Relaxed structures: Y6Zn5Sn

In Y6Zn5Sn, one Zn atom in 10 (site 2 of 3) was replaced by Ni or In. All runs used one cell of 24 atoms, in which the atoms and the lattice relaxed.

Y6Zn5Sn (C2/m), relaxed in r2SCAN:
{"group": "C2/m", "cell": {"a": 8.813, "b": 15.297, "c": 5.089, "beta": 125.26}, "sites": [["Sn", "2b", 0, 0.5, 0], ["Y", "4i", 0.2399, 0, 0.2399], ["Y", "8j", 0.2452, 0.1703, 0.7452], ["Zn", "2c", 0, 0, 0.5], ["Zn", "4g", 0, 0.168, 0], ["Zn", "4h", 0, 0.3291, 0.5]]}

Y6Zn5Sn (C2/m), relaxed in PBEsol:
{"group": "C2/m", "cell": {"a": 8.711, "b": 15.099, "c": 5.024, "beta": 125.19}, "sites": [["Sn", "2b", 0, 0.5, 0], ["Y", "4i", 0.24, 0, 0.24], ["Y", "8j", 0.2449, 0.1703, 0.7449], ["Zn", "2c", 0, 0, 0.5], ["Zn", "4g", 0, 0.1678, 0], ["Zn", "4h", 0, 0.3308, 0.5]]}

Y6Zn5Sn (C2/m), relaxed in r2SCAN+rVV10:
{"group": "C2/m", "cell": {"a": 8.776, "b": 15.227, "c": 5.068, "beta": 125.26}, "sites": [["Sn", "2b", 0, 0.5, 0], ["Y", "4i", 0.2398, 0, 0.2398], ["Y", "8j", 0.245, 0.1704, 0.745], ["Zn", "2c", 0, 0, 0.5], ["Zn", "4g", 0, 0.1679, 0], ["Zn", "4h", 0, 0.3296, 0.5]]}

Y6Zn5Sn (started in C2/m), relaxed in HSE06:
{"group": "Immm", "cell": {"a": 5.112, "b": 7.219, "c": 15.39}, "sites": [["Sn", "2c", 0, 0, 0.5], ["Y", "4g", 0, 0.2409, 0], ["Y", "8l", 0, 0.2543, 0.33], ["Zn", "2b", 0, 0.5, 0.5], ["Zn", "4i", 0, 0, 0.1681], ["Zn", "4j", 0, 0.5, 0.1722]]}

Ni substituting for Zn (site 2 of 3) in Y6Zn5Sn (C2/m), 1 in 10, relaxed in r2SCAN:
24
Lattice="-5.065 7.1672 0 5.0671 7.1686 0 2.5335 3.5843 -7.6049" pbc="T T T"
Y 2.529 5.313 -7.589
Y 2.54 16.191 -7.589
Y 2.528 9.071 -7.542
Y 2.541 12.433 -7.542
Ni 2.535 10.752 -5.06
Zn 2.534 3.584 -5.04
Y -0.072 5.311 -5.014
Zn 2.545 7.098 -5.032
Y 0.075 9.025 -5.014
Y 4.988 9.034 -5.021
Y 0.081 12.47 -5.021
Zn 2.525 14.407 -5.032
Y 2.528 5.432 -2.602
Y -2.525 8.903 -2.602
Y 2.527 8.98 -2.644
Y 2.542 12.524 -2.644
Zn 0.056 3.587 -2.538
Zn 0.001 7.168 -2.526
Zn 5.067 7.169 -2.539
Zn -0.054 10.749 -2.538
Zn -2.564 7.159 -0.056
Zn 2.566 7.177 -0.056
Sn -2.533 3.584 0
Sn 2.534 3.584 -0.019

Ni substituting for Zn (site 2 of 3) in Y6Zn5Sn (C2/m), 1 in 10, relaxed in PBEsol:
24
Lattice="-4.9979 7.096 0 4.9992 7.0969 0 2.4996 3.5485 -7.507" pbc="T T T"
Y 2.496 5.257 -7.499
Y 2.504 16.033 -7.499
Y 2.495 8.98 -7.44
Y 2.505 12.31 -7.44
Zn 2.5 3.548 -4.98
Zn 2.517 7.014 -4.99
Y 4.924 8.954 -4.955
Ni 2.5 10.645 -5.002
Y 0.077 12.336 -4.955
Zn 2.483 14.275 -4.99
Y -0.068 5.26 -4.949
Y 0.069 8.933 -4.949
Y 2.495 5.376 -2.565
Y -2.493 8.817 -2.565
Y 2.493 8.889 -2.614
Y 2.507 12.401 -2.614
Zn 0.06 3.557 -2.472
Zn 0.001 7.096 -2.484
Zn 4.999 7.097 -2.517
Zn -0.059 10.636 -2.472
Zn -2.53 7.08 -0.063
Zn 2.531 7.113 -0.063
Sn 2.5 3.548 -0.007
Sn 2.5 10.645 -0.002

Ni substituting for Zn (site 2 of 3) in Y6Zn5Sn (C2/m), 1 in 10, relaxed in r2SCAN+rVV10:
24
Lattice="-5.0428 7.1398 0 5.0447 7.1411 0 2.5223 3.5705 -7.5689" pbc="T T T"
Y 2.518 5.291 -7.553
Y 2.529 16.131 -7.553
Y 2.517 9.037 -7.507
Y 2.53 12.385 -7.507
Zn 2.522 3.571 -5.017
Y -0.072 5.29 -4.989
Zn 2.534 7.069 -5.015
Y 0.073 8.991 -4.989
Y 4.966 9.001 -4.996
Ni 2.523 10.711 -5.041
Y 0.08 12.421 -4.996
Zn 2.513 14.353 -5.015
Y 2.517 5.412 -2.59
Y -2.515 8.868 -2.59
Y 2.516 8.944 -2.632
Y 2.531 12.477 -2.632
Zn 0.058 3.574 -2.516
Zn 0.001 7.14 -2.512
Zn 5.045 7.141 -2.527
Zn -0.056 10.707 -2.516
Zn -2.553 7.131 -0.056
Zn 2.555 7.15 -0.056
Sn -2.521 3.57 0.001
Sn 2.522 3.571 -0.019

Ni substituting for Zn (site 2 of 3) in Y6Zn5Sn (C2/m), 1 in 10, relaxed in HSE06:
24
Lattice="-5.0897 7.1842 0 5.0915 7.1854 0 2.5457 3.5927 -7.6467" pbc="T T T"
Y 2.54 5.335 -7.628
Y 2.54 9.088 -7.58
Y 2.554 12.467 -7.58
Y 2.553 16.22 -7.628
Zn 2.546 3.593 -5.065
Y 5.007 9.052 -5.053
Ni 2.547 10.778 -5.079
Y 0.087 12.503 -5.053
Y -0.077 5.327 -5.046
Zn 2.557 7.104 -5.041
Y 0.079 9.043 -5.046
Zn 2.536 14.451 -5.041
Y 2.538 9.006 -2.658
Y 2.555 12.549 -2.658
Zn 0.058 3.594 -2.569
Y 2.538 5.442 -2.612
Y -2.537 8.928 -2.612
Zn -0.056 10.775 -2.569
Zn 0.001 7.185 -2.54
Zn 5.091 7.185 -2.549
Zn -2.586 7.175 -0.064
Zn 2.588 7.195 -0.064
Sn 2.546 3.593 -0.023
Sn 2.547 10.778 -0.004

In substituting for Zn (site 2 of 3) in Y6Zn5Sn (C2/m), 1 in 10, relaxed in r2SCAN:
24
Lattice="-5.1165 7.2238 0 5.115 7.2228 0 2.5575 3.6114 -7.6853" pbc="T T T"
Sn -0.001 7.223 -7.682
Zn -0.011 10.847 -7.681
Zn 5.125 10.822 -7.681
Zn 2.558 3.611 -5.107
Y 0.074 5.413 -5.068
Y -0.075 9.034 -5.068
Y 5.189 9.015 -5.067
In 2.557 10.835 -5.113
Y -0.075 12.654 -5.067
Zn 2.545 7.243 -5.046
Zn 2.568 14.426 -5.046
Zn 0.005 3.606 -2.638
Y 2.566 5.442 -2.611
Zn -0.001 7.223 -2.592
Zn 5.115 7.223 -2.557
Y 2.565 8.945 -2.559
Y -2.567 9.005 -2.611
Zn -0.006 10.84 -2.638
Y 2.548 12.725 -2.559
Y 0.004 5.449 -0.064
Y -0.006 8.997 -0.064
Y 0.005 1.73 -0.003
Sn 2.558 3.611 -0.009
Y -0.006 12.716 -0.003

In substituting for Zn (site 2 of 3) in Y6Zn5Sn (C2/m), 1 in 10, relaxed in PBEsol:
24
Lattice="-5.0573 7.1388 0 5.0551 7.1372 0 2.5276 3.5686 -7.5893" pbc="T T T"
Sn -0.001 7.138 -7.585
Zn -0.009 10.721 -7.578
Zn 5.062 10.692 -7.578
Zn 2.528 3.569 -5.047
Y 0.074 5.348 -5.005
Zn 2.513 7.165 -5.004
Y -0.076 8.929 -5.005
Y 5.128 8.908 -5.004
In 2.526 10.707 -5.049
Y -0.076 12.505 -5.004
Zn 2.54 14.249 -5.004
Zn 0.001 3.562 -2.589
Y 2.535 5.38 -2.58
Zn -0.001 7.138 -2.563
Y -2.537 8.896 -2.58
Zn -0.003 10.714 -2.589
Zn 5.055 7.137 -2.524
Y 2.534 8.838 -2.526
Y 2.519 12.575 -2.526
Y 0.003 5.385 -0.064
Y -0.005 8.891 -0.064
Y 0.004 1.711 -0.001
Sn 2.528 3.569 -0.011
Y -0.006 12.565 -0.001

In substituting for Zn (site 2 of 3) in Y6Zn5Sn (C2/m), 1 in 10, relaxed in r2SCAN+rVV10:
24
Lattice="-5.0953 7.1911 0 5.0941 7.1902 0 2.547 3.5951 -7.651" pbc="T T T"
Sn -0.001 7.191 -7.647
Zn -0.009 10.799 -7.644
Zn 5.102 10.772 -7.644
Zn 2.547 3.595 -5.085
In 2.546 10.786 -5.09
Y 0.074 5.387 -5.045
Zn 2.534 7.215 -5.032
Y -0.076 8.994 -5.045
Y 5.168 8.974 -5.044
Y -0.076 12.597 -5.044
Zn 2.559 14.357 -5.032
Zn 0.003 3.589 -2.621
Y 2.555 5.418 -2.6
Zn -0.001 7.191 -2.581
Y -2.557 8.964 -2.6
Zn -0.004 10.792 -2.621
Zn 5.094 7.19 -2.546
Y 2.555 8.903 -2.547
Y 2.538 12.668 -2.547
Y 0.005 5.425 -0.064
Y -0.006 8.956 -0.064
Y 0.005 1.722 -0.003
Sn 2.547 3.595 -0.01
Y -0.006 12.66 -0.003

In substituting for Zn (site 2 of 3) in Y6Zn5Sn (C2/m), 1 in 10, relaxed in HSE06:
24
Lattice="-5.1365 7.2425 0 5.1365 7.2424 0 2.5682 3.6212 -7.7208" pbc="T T T"
Sn 0 7.242 -7.716
Zn 2.568 3.621 -5.129
Y 0.067 5.428 -5.097
Zn 2.558 7.25 -5.055
Y 5.203 9.039 -5.098
Y -0.067 9.057 -5.097
In 2.568 10.864 -5.137
Y -0.067 12.688 -5.098
Zn 2.579 14.477 -5.055
Zn 0.014 3.616 -2.658
Zn -0.014 10.869 -2.658
Y 2.575 5.457 -2.62
Zn 0 7.242 -2.602
Zn 5.136 7.242 -2.566
Y -2.575 9.028 -2.62
Y 2.575 8.979 -2.569
Y 2.561 12.748 -2.569
Y 0.004 5.461 -0.058
Y -0.004 9.024 -0.058
Y 0.004 1.743 -0.001
Sn 2.568 3.621 -0.013
Zn 2.586 7.232 -0.006
Zn -2.586 7.253 -0.006
Y -0.004 12.742 -0.001
